Relaxed structures: Ti2C

Biaxial strain was applied to Ti2C in the (001) plane. Positive strain is tensile. The atoms and the rest of the lattice relaxed, so that the only stress is the imposed one.

Ti2C (Fd-3m), -0.5% biaxial strain in the (001) plane, relaxed in PBEsol (VASP):
{"group": "I4_1/amd", "origin": 2, "cell": {"a": 6.016, "c": 8.597}, "sites": [["C", "8d", 0, 0, 0.5], ["Ti", "16h", 0, 0.0103, 0.2568]]}

Ti2C (Fd-3m), +0.5% biaxial strain in the (001) plane, relaxed in PBEsol (VASP):
{"group": "I4_1/amd", "origin": 2, "cell": {"a": 6.076, "c": 8.504}, "sites": [["C", "8d", 0, 0, 0.5], ["Ti", "16h", 0, 0.0131, 0.2549]]}

Ti2C (Fd-3m), +1% biaxial strain in the (001) plane, relaxed in PBEsol (VASP):
{"group": "I4_1/amd", "origin": 2, "cell": {"a": 6.106, "c": 8.458}, "sites": [["C", "8d", 0, 0, 0.5], ["Ti", "16h", 0, 0.0145, 0.2539]]}

Ti2C (Fd-3m), +1% biaxial strain in the (001) plane, other dimensions held, relaxed in PBEsol (VASP):
{"group": "I4_1/amd", "origin": 2, "cell": {"a": 6.106, "c": 8.55}, "sites": [["C", "8d", 0, 0, 0.5], ["Ti", "16h", 0, 0.014, 0.2554]]}
